Relaxed structures from a DFT study of interstitial Ar in C (Fd-3m)

They can include metastable forms and reference structures, such as a clean host or a free molecule. Learned potentials proposed many of the starting structures, and made any amorphous part.

A periodic cell (ArC128), relaxed in DD-RSH-CAM:
129
Lattice="7.1195 -7.1195 0 7.1195 0 7.1195 0 -7.1195 7.1195" pbc="T T T"
C 6.721 -5.784 1.345
C 1.358 -0.448 1.344
C 5 -3.899 1.417
C 3.127 -2.225 1.352
C 7.583 -8.457 2.233
C 5.838 -6.669 2.23
C 2.229 -3.114 2.229
C 4.244 -4.622 2.506
C 6.7 -7.564 3.125
C 8.478 -5.784 3.128
C 6.726 -3.987 3.142
C 1.348 -2.225 3.125
C 4.921 -2.206 3.137
C 3.128 -0.446 3.126
C 4.999 -5.712 3.23
C 3.132 -3.962 3.166
C 7.569 -10.234 4.014
C 9.356 -8.455 4.016
C 5.793 -8.448 4.009
C 7.583 -6.672 4.018
C 4.02 -6.638 4.009
C 2.229 -4.9 4.014
C 4.016 -3.083 4.046
C 5.857 -4.878 4.072
C 6.682 -9.344 4.904
C 4.902 -7.558 4.896
C 8.467 -7.564 4.906
C 3.127 -5.776 4.904
C 6.7 -5.778 4.916
C 10.246 -5.792 4.905
C 1.348 -4.003 4.903
C 4.921 -3.992 4.923
C 8.474 -4.007 4.91
C 3.133 -2.224 4.905
C 6.699 -2.224 4.904
C 4.921 -0.456 4.886
C 7.583 -12.016 5.791
C 5.793 -10.239 5.8
C 9.356 -10.233 5.793
C 4.015 -8.455 5.793
C 7.569 -8.454 5.795
C 11.135 -8.485 5.763
C 2.242 -6.673 5.791
C 5.787 -6.672 5.79
C 9.349 -6.667 5.795
C 4.016 -4.888 5.796
C 7.548 -4.897 5.776
C 5.798 -3.115 5.796
C 10.252 -7.606 6.643
C 12.12 -5.856 6.578
C 8.389 -5.771 6.638
C 6.7 -11.123 6.684
C 4.902 -9.352 6.69
C 8.467 -9.342 6.684
C 3.129 -7.565 6.683
C 6.663 -7.57 6.679
C 1.358 -5.785 6.681
C 4.9 -5.783 6.683
C 3.129 -4.003 6.683
C 6.675 -4.002 6.682
C 10.236 -4.04 6.72
C 4.921 -2.243 6.672
C 8.474 -2.23 6.687
C 6.726 -0.462 6.667
C 11.366 -6.947 7.302
C 9.152 -4.843 7.523
C 7.597 -13.799 7.568
C 5.838 -12.018 7.579
C 9.36 -12.012 7.573
C 4.02 -10.24 7.61
C 7.583 -10.23 7.576
C 11.136 -10.235 7.569
C 2.242 -8.458 7.575
C 5.787 -8.458 7.576
C 9.349 -8.453 7.581
C 12.978 -8.512 7.558
C 4.013 -6.675 7.573
C 7.527 -6.684 7.564
C 5.782 -4.893 7.573
C 7.549 -3.096 7.577
C 12.12 -7.669 8.392
C 8.478 -11.12 8.465
C 6.7 -9.332 8.47
C 10.246 -9.343 8.457
C 4.9 -7.566 8.465
C 8.389 -7.61 8.477
C 3.128 -5.784 8.464
C 6.657 -5.784 8.464
C 9.592 -5.789 8.459
Ar 11.049 -5.785 8.464
C 4.9 -4.002 8.463
C 8.39 -3.958 8.452
C 6.7 -2.236 8.458
C 11.14 -8.448 9.319
C 9.36 -13.795 9.355
C 7.597 -12.008 9.36
C 11.133 -12.013 9.355
C 5.858 -10.176 9.371
C 9.362 -10.23 9.353
C 12.907 -10.229 9.352
C 4.016 -8.452 9.36
C 7.548 -8.472 9.351
C 5.781 -6.676 9.356
C 9.152 -6.725 9.405
C 7.528 -4.883 9.365
C 10.249 -11.122 10.245
C 8.474 -9.338 10.241
C 12.022 -9.335 10.238
C 6.676 -7.566 10.246
C 10.236 -7.528 10.208
C 4.9 -5.785 10.246
C 6.663 -3.998 10.25
C 8.39 -5.796 10.29
C 11.136 -13.799 11.132
C 9.362 -12.014 11.137
C 12.907 -12.015 11.138
C 7.601 -10.226 11.141
C 11.134 -10.232 11.135
C 5.798 -8.452 11.133
C 9.366 -8.443 11.123
C 7.549 -6.67 11.152
C 12.022 -11.129 12.033
C 10.25 -9.344 12.024
C 8.474 -7.561 12.018
C 6.7 -5.79 12.012
C 12.977 -13.81 12.856
C 11.14 -12.049 12.92
C 9.366 -10.244 12.924
C 7.601 -8.461 12.906

A periodic cell (ArC128, charge +1, net moment 1 μB), relaxed in r2SCAN:
129
Lattice="7.1195 -7.1195 0 7.1195 0 7.1195 0 -7.1195 7.1195" pbc="T T T"
Ar 6.716 -6.687 0.434
C 3.136 -2.242 1.335
C 4.834 -3.948 1.356
C 1.527 -0.499 1.391
C 6.474 -5.509 1.612
C 7.564 -8.424 2.195
C 3.966 -4.88 2.242
C 2.213 -3.112 2.223
C 5.698 -6.608 2.338
C 6.67 -7.532 3.115
C 8.466 -5.787 3.126
C 3.09 -3.999 3.123
C 1.324 -2.218 3.107
C 4.89 -2.227 3.113
C 3.137 -0.447 3.132
C 4.835 -5.766 3.174
C 6.675 -3.971 3.151
C 7.557 -10.236 4.005
C 5.788 -8.452 3.999
C 9.333 -8.454 4.001
C 3.99 -6.672 4.019
C 7.566 -6.668 4.009
C 2.213 -4.899 4.01
C 5.771 -4.884 4.027
C 3.99 -3.117 4.005
C 4.831 -0.468 4.833
C 6.675 -9.346 4.895
C 4.904 -7.564 4.892
C 8.449 -7.565 4.894
C 3.136 -5.787 4.88
C 6.675 -5.781 4.899
C 10.228 -5.788 4.893
C 1.323 -4.015 4.904
C 4.89 -4.008 4.896
C 8.457 -4.006 4.896
C 6.674 -2.262 4.86
C 3.089 -2.235 4.887
C 2.3 -6.678 5.741
C 7.564 -12.046 5.817
C 5.788 -10.242 5.79
C 9.333 -10.241 5.787
C 4.029 -8.464 5.778
C 7.561 -8.457 5.785
C 11.083 -8.474 5.767
C 5.791 -6.676 5.785
C 9.334 -6.676 5.783
C 4.013 -4.895 5.784
C 7.564 -4.896 5.785
C 5.77 -3.139 5.772
C 6.466 -0.73 6.392
C 1.527 -5.729 6.624
C 6.67 -11.126 6.709
C 4.904 -9.35 6.677
C 8.449 -9.347 6.676
C 3.165 -7.579 6.663
C 6.678 -7.567 6.675
C 10.214 -7.572 6.669
C 4.909 -5.784 6.673
C 8.451 -5.786 6.675
C 11.968 -5.788 6.675
C 3.138 -3.99 6.676
C 6.675 -4.01 6.669
C 10.229 -4.004 6.677
C 4.831 -2.289 6.653
C 8.465 -2.235 6.676
C 12.811 -8.574 7.495
C 9.423 -11.967 7.566
C 5.697 -11.904 7.633
C 3.99 -10.223 7.569
C 7.566 -10.232 7.573
C 11.109 -10.25 7.561
C 2.3 -8.501 7.564
C 5.791 -8.457 7.566
C 9.334 -8.459 7.565
C 1.103 -6.654 7.587
C 4.034 -6.676 7.565
C 7.563 -6.676 7.565
C 11.088 -6.677 7.564
C 5.791 -4.896 7.565
C 9.334 -4.894 7.565
C 7.566 -3.12 7.557
C 6.67 -2.227 8.42
C 8.466 -11.116 8.455
C 6.675 -9.343 8.461
C 10.228 -9.348 8.453
C 4.909 -7.568 8.457
C 8.451 -7.567 8.455
C 11.968 -7.566 8.453
C 3.168 -5.772 8.469
C 6.678 -5.786 8.455
C 10.214 -5.781 8.461
C 4.904 -4.003 8.453
C 8.449 -4.005 8.454
C 9.348 -10.232 9.348
C 12.908 -10.229 9.341
C 4.013 -8.458 9.346
C 7.564 -8.457 9.345
C 11.111 -8.458 9.347
C 5.791 -6.677 9.346
C 9.334 -6.676 9.347
C 7.561 -4.896 9.346
C 9.423 -13.795 9.394
C 7.573 -11.962 9.399
C 11.15 -12.007 9.353
C 5.771 -10.215 9.357
C 10.244 -11.124 10.237
C 8.456 -9.345 10.235
C 12.019 -9.341 10.23
C 6.675 -7.572 10.231
C 10.229 -7.564 10.237
C 4.904 -5.788 10.239
C 8.449 -5.787 10.236
C 6.676 -4.006 10.235
C 11.109 -13.8 11.111
C 9.348 -12.012 11.128
C 12.907 -12.02 11.131
C 7.562 -10.236 11.125
C 11.131 -10.236 11.125
C 5.77 -8.469 11.102
C 9.348 -8.459 11.122
C 7.565 -6.685 11.121
C 12.019 -11.13 12.019
C 10.244 -9.347 12.014
C 8.464 -7.565 12.006
C 6.67 -5.821 12.014
C 12.812 -13.866 12.786
C 11.111 -12.014 12.903
C 9.348 -10.238 12.902
C 7.572 -8.51 12.851

A periodic cell (ArC128, charge +1, net moment 1 μB), relaxed in r2SCAN:
129
Lattice="7.1195 -7.1195 0 7.1195 0 7.1195 0 -7.1195 7.1195" pbc="T T T"
C 6.666 -5.783 1.332
C 4.909 -4.027 1.32
C 3.107 -2.278 1.279
C 1.26 -0.446 1.288
C 7.514 -8.466 2.21
C 5.77 -6.672 2.221
C 4.004 -4.898 2.217
C 2.214 -3.123 2.224
C 4.987 -2.342 3.043
C 6.646 -7.564 3.113
C 9.577 -7.542 3.135
C 4.888 -5.783 3.113
C 8.376 -5.735 3.114
C 3.114 -4.007 3.105
C 6.69 -4.018 3.109
C 1.26 -2.269 3.111
C 7.543 -10.249 4.002
C 5.77 -8.456 4.005
C 4.001 -6.674 4.003
C 7.511 -6.66 4.017
C 2.23 -4.893 4.002
C 5.775 -4.89 4.001
C 4.01 -3.114 3.968
C 9.152 -8.506 4.059
C 6.666 -9.345 4.894
C 4.888 -7.564 4.893
C 8.376 -7.563 4.942
C 3.118 -5.783 4.893
C 6.649 -5.776 4.901
C 10.226 -5.73 4.947
C 1.346 -3.999 4.89
C 4.891 -3.998 4.889
C 8.45 -4.001 4.896
C 3.115 -2.192 4.862
C 6.688 -2.226 4.895
C 4.982 -0.376 5.006
C 7.589 -12.006 5.79
C 5.789 -10.233 5.781
C 9.356 -10.225 5.774
C 4.004 -8.46 5.779
C 7.542 -8.453 5.799
C 11.129 -8.419 5.783
C 2.23 -6.675 5.784
C 5.775 -6.676 5.786
C 9.333 -6.674 5.793
C 4.004 -4.894 5.783
C 7.555 -4.892 5.785
C 5.78 -3.11 5.778
C 4.909 -9.357 6.65
C 6.689 -11.124 6.672
C 8.466 -9.342 6.668
C 3.114 -7.572 6.669
C 6.69 -7.568 6.659
C 10.233 -7.555 6.677
C 1.346 -5.786 6.677
C 4.891 -5.788 6.679
C 8.451 -5.781 6.676
C 12.028 -5.772 6.694
C 3.123 -4.004 6.673
C 6.668 -4.004 6.673
C 10.236 -4.004 6.673
C 4.891 -2.22 6.667
C 8.451 -2.227 6.67
C 6.689 -0.441 6.686
C 7.543 -13.794 7.547
C 4.006 -10.269 7.527
C 5.848 -8.476 7.501
C 5.789 -12.015 7.563
C 9.356 -12.022 7.571
C 7.59 -10.242 7.554
C 11.123 -10.234 7.562
C 2.215 -8.453 7.554
C 9.35 -8.453 7.562
C 12.895 -8.452 7.559
C 4.01 -6.709 7.562
C 7.57 -6.676 7.561
C 11.124 -6.668 7.566
C 5.78 -4.899 7.567
C 9.342 -4.894 7.563
C 7.555 -3.115 7.561
C 4.987 -7.634 8.334
C 6.715 -9.362 8.434
C 8.451 -4.007 8.45
C 6.65 -2.232 8.445
C 8.466 -11.128 8.455
C 10.237 -9.345 8.452
C 8.465 -7.564 8.45
C 12.008 -7.563 8.452
C 3.115 -5.815 8.484
C 6.688 -5.782 8.451
C 10.235 -5.783 8.452
C 4.891 -4.011 8.457
C 4.213 -8.737 9.06
C 9.152 -13.737 9.291
C 7.542 -11.997 9.343
C 5.848 -10.295 9.321
C 9.35 -10.235 9.344
C 12.895 -10.237 9.344
C 7.585 -8.46 9.336
C 11.121 -8.454 9.342
C 5.83 -6.676 9.343
C 9.348 -6.673 9.342
C 7.57 -4.892 9.345
C 11.128 -12.014 9.377
C 10.233 -11.12 10.241
C 8.465 -9.346 10.232
C 12.007 -9.345 10.233
Ar 3.964 -7.574 10.223
C 6.71 -7.564 10.232
C 10.236 -7.564 10.232
C 8.465 -5.781 10.232
C 6.689 -3.991 10.236
C 4.982 -5.671 10.301
C 9.332 -12.003 11.122
C 12.964 -11.955 11.143
C 7.57 -10.236 11.121
C 11.123 -10.23 11.128
C 5.83 -8.453 11.121
C 9.348 -8.454 11.123
C 7.584 -6.668 11.128
C 11.325 -13.516 11.399
C 12.028 -11.103 12.025
C 10.235 -9.344 12.013
C 8.465 -7.564 12.015
C 6.714 -5.767 12.029
C 11.124 -11.978 12.938
C 9.342 -10.233 12.902
C 7.57 -8.452 12.905
C 12.964 -13.773 12.961
